LaNiO3 (R-3c)

The starting structure is Materials Project mp-19339.

Method
VASP relaxed the atoms and the lattice in PBE+U, with PBE PAW potentials (O, Ni_pv, La), a 520 eV cutoff, Gaussian smearing of 0.05 eV, U = 6.2 eV on Ni d and 5×5×5 k-points along the computed cell's own vectors. r2SCAN was run once at that geometry, with no U, from the same starting spins. The spins are collinear and spin–orbit coupling is left out, so no moment has an orbital part. An atom's moment is the part within a sphere round it, so the atoms' moments needn't add up to the cell's. In a test, such moments on V to Ni lay typically 0.2 to 0.4 μB from measured ordered moments. In a test, a search of spin orders like the one below ended with antiparallel spins for three in four known antiferromagnets, and with parallel ones for seven in eight ferromagnets.

Computing times, on virtual CPUs of a shared Intel Xeon server
Method | k-points | Work | Runs | Total CPU time
PBE+U (VASP) | 5×5×5 | 1 cell of 10 atoms, relaxed | 12 | 3.3 h
r2SCAN (VASP) | 5×5×5 | 1 cell of 10 atoms, fixed geometry | 1 | 9.5 min
A total includes any relaxation, mostly from another method's geometry, and further runs for band edges, spin states, other properties or references, whose cells and meshes can differ.

In a metal, r2SCAN tends to overstate moments. The PBE+U formation energy is against the pure elements, each relaxed by the same method but with no U on Ni. It includes the fitted corrections of Wang et al. (2021) that the Materials Project uses: −0.687 eV for each O and −2.541 eV for each Ni. In a test on known compounds, such values lay typically 0.05 eV per atom from measured enthalpies, and over 0.18 in one case of ten. It doesn't show whether the crystal is stable against other compounds.

Results
Property | Method and value
Net spin moment of the 10-atom cell | PBE+U gives 2.00 μB, r2SCAN gives 2.00 μB
Formation energy | PBE+U gives −2.487 eV/atom
Volume | PBE+U gives 11.74 Å³ per atom

In PBE+U the state given has parallel spins, and no gap or one of under 0.1 eV. Its spins started with sizes of 3 μB on Ni. The crystal was first relaxed from a start with parallel spins, and two other patterns of signs were then tried at that geometry. The first state is the one given. The nearest other had antiparallel spins that cancel, and lay 126 meV per atom of Ni above it. An order that wasn't tried may lie lower. The relaxation kept the symmetry of the atoms and their starting spins. Any distortions of under 0.02 Å were then averaged out.

Structure
The crystal is trigonal (R-3c). Its 10-atom cell in JSON:
{"lattice_angstrom": [[2.7819, 1.6061, 4.3804], [-2.7819, 1.6061, 4.3804], [0.0, -3.2123, 4.3804]], "species": ["O", "O", "O", "O", "O", "O", "Ni", "Ni", "La", "La"], "fractional": [[0.8143, 0.25, 0.6857], [0.25, 0.6857, 0.8143], [0.6857, 0.8143, 0.25], [0.1857, 0.75, 0.3143], [0.3143, 0.1857, 0.75], [0.75, 0.3143, 0.1857], [0.0, 0.0, 0.0], [0.5, 0.5, 0.5], [0.25, 0.25, 0.25], [0.75, 0.75, 0.75]]}

Spin moments in μB, in the same order of atoms:
PBE+U: −0.13 −0.13 −0.13 −0.13 −0.13 −0.13 1.43 1.43 0.01 0.01
r2SCAN: −0.01 −0.01 −0.01 −0.01 −0.01 −0.01 1.03 1.03 0.00 0.00

Experiment
The measured lattice constant a is 5.4615 Å at 300 K (Zhang et al., 2017; the middle of 3 reports), while PBE+U gives 5.564 Å. The measured lattice constant c is 13.1357 Å at 295 K (Zhang et al., 2017; the middle of 3 reports), while PBE+U gives 13.141 Å.